Relaxed structures: BaSrZr2O6

A uniaxial stress strained BaSrZr2O6 along [001]. Positive strain is tensile. The atoms and the rest of the lattice relaxed, so that the only stress is the imposed one.

BaSrZr2O6 (P4/mmm), unstable to distortion according to a learned potential, relaxed in r2SCAN (VASP):
{"group": "P4/mmm", "cell": {"a": 5.91, "c": 4.177}, "sites": [["Ba", "1c", 0.5, 0.5, 0], ["O", "2f", 0, 0.5, 0], ["O", "4k", 0.2472, 0.2472, 0.5], ["Sr", "1a", 0, 0, 0], ["Zr", "2e", 0, 0.5, 0.5]]}

BaSrZr2O6 (P4/mmm), unstable to distortion according to a learned potential, relaxed in PBEsol (GPAW):
{"group": "P4/mmm", "cell": {"a": 5.873, "c": 4.15}, "sites": [["Ba", "1c", 0.5, 0.5, 0], ["O", "2f", 0, 0.5, 0], ["O", "4k", 0.2471, 0.2471, 0.5], ["Sr", "1a", 0, 0, 0], ["Zr", "2e", 0, 0.5, 0.5]]}

BaSrZr2O6 (P4/mmm), unstable to distortion according to a learned potential, relaxed in TPSS (VASP):
{"group": "P4/mmm", "cell": {"a": 5.925, "c": 4.187}, "sites": [["Ba", "1c", 0.5, 0.5, 0], ["O", "2f", 0, 0.5, 0], ["O", "4k", 0.2474, 0.2474, 0.5], ["Sr", "1a", 0, 0, 0], ["Zr", "2e", 0, 0.5, 0.5]]}

BaSrZr2O6 (P4/mmm), +0.8% uniaxial strain along [001], relaxed in r2SCAN (VASP):
{"group": "P4/mmm", "cell": {"a": 5.901, "c": 4.21}, "sites": [["Ba", "1c", 0.5, 0.5, 0], ["O", "2f", 0, 0.5, 0], ["O", "4k", 0.2473, 0.2473, 0.5], ["Sr", "1a", 0, 0, 0], ["Zr", "2e", 0, 0.5, 0.5]]}

BaSrZr2O6 (P4/mmm), +0.8% uniaxial strain along [001], relaxed in PBEsol (GPAW):
{"group": "P4/mmm", "cell": {"a": 5.864, "c": 4.184}, "sites": [["Ba", "1c", 0.5, 0.5, 0], ["O", "2f", 0, 0.5, 0], ["O", "4k", 0.2473, 0.2473, 0.5], ["Sr", "1a", 0, 0, 0], ["Zr", "2e", 0, 0.5, 0.5]]}

BaSrZr2O6 (P4/mmm), +1.6% uniaxial strain along [001], relaxed in r2SCAN (VASP):
{"group": "P4/mmm", "cell": {"a": 5.892, "c": 4.244}, "sites": [["Ba", "1c", 0.5, 0.5, 0], ["O", "2f", 0, 0.5, 0], ["O", "4k", 0.2474, 0.2474, 0.5], ["Sr", "1a", 0, 0, 0], ["Zr", "2e", 0, 0.5, 0.5]]}

BaSrZr2O6 (P4/mmm), +1.6% uniaxial strain along [001], relaxed in PBEsol (GPAW):
{"group": "P4/mmm", "cell": {"a": 5.855, "c": 4.217}, "sites": [["Ba", "1c", 0.5, 0.5, 0], ["O", "2f", 0, 0.5, 0], ["O", "4k", 0.2474, 0.2474, 0.5], ["Sr", "1a", 0, 0, 0], ["Zr", "2e", 0, 0.5, 0.5]]}

BaSrZr2O6 (P4/mmm), +2.4% uniaxial strain along [001], relaxed in r2SCAN (VASP):
{"group": "P4/mmm", "cell": {"a": 5.883, "c": 4.277}, "sites": [["Ba", "1c", 0.5, 0.5, 0], ["O", "2f", 0, 0.5, 0], ["O", "4k", 0.2475, 0.2475, 0.5], ["Sr", "1a", 0, 0, 0], ["Zr", "2e", 0, 0.5, 0.5]]}

BaSrZr2O6 (P4/mmm), +2.4% uniaxial strain along [001], relaxed in PBEsol (GPAW):
{"group": "P4/mmm", "cell": {"a": 5.847, "c": 4.25}, "sites": [["Ba", "1c", 0.5, 0.5, 0], ["O", "2f", 0, 0.5, 0], ["O", "4k", 0.2475, 0.2475, 0.5], ["Sr", "1a", 0, 0, 0], ["Zr", "2e", 0, 0.5, 0.5]]}

BaSrZr2O6 (P4/mmm), +2.4% uniaxial strain along [001], relaxed in PBE (VASP):
{"group": "P4/mmm", "cell": {"a": 5.915, "c": 4.301}, "sites": [["Ba", "1c", 0.5, 0.5, 0], ["O", "2f", 0, 0.5, 0], ["O", "4k", 0.2477, 0.2477, 0.5], ["Sr", "1a", 0, 0, 0], ["Zr", "2e", 0, 0.5, 0.5]]}

BaSrZr2O6 (P4/mmm), +2.4% uniaxial strain along [001], relaxed in TPSS (VASP):
{"group": "P4/mmm", "cell": {"a": 5.898, "c": 4.288}, "sites": [["Ba", "1c", 0.5, 0.5, 0], ["O", "2f", 0, 0.5, 0], ["O", "4k", 0.2477, 0.2477, 0.5], ["Sr", "1a", 0, 0, 0], ["Zr", "2e", 0, 0.5, 0.5]]}

BaSrZr2O6 (P4/mmm), +2.4% uniaxial strain along [001], other dimensions held, relaxed in r2SCAN (VASP):
{"group": "P4/mmm", "cell": {"a": 5.91, "c": 4.277}, "sites": [["Ba", "1c", 0.5, 0.5, 0], ["O", "2f", 0, 0.5, 0], ["O", "4k", 0.2476, 0.2476, 0.5], ["Sr", "1a", 0, 0, 0], ["Zr", "2e", 0, 0.5, 0.5]]}

BaSrZr2O6 (P4/mmm), +2.4% uniaxial strain along [001], other dimensions held, relaxed in PBEsol (GPAW):
{"group": "P4/mmm", "cell": {"a": 5.873, "c": 4.25}, "sites": [["Ba", "1c", 0.5, 0.5, 0], ["O", "2f", 0, 0.5, 0], ["O", "4k", 0.2476, 0.2476, 0.5], ["Sr", "1a", 0, 0, 0], ["Zr", "2e", 0, 0.5, 0.5]]}
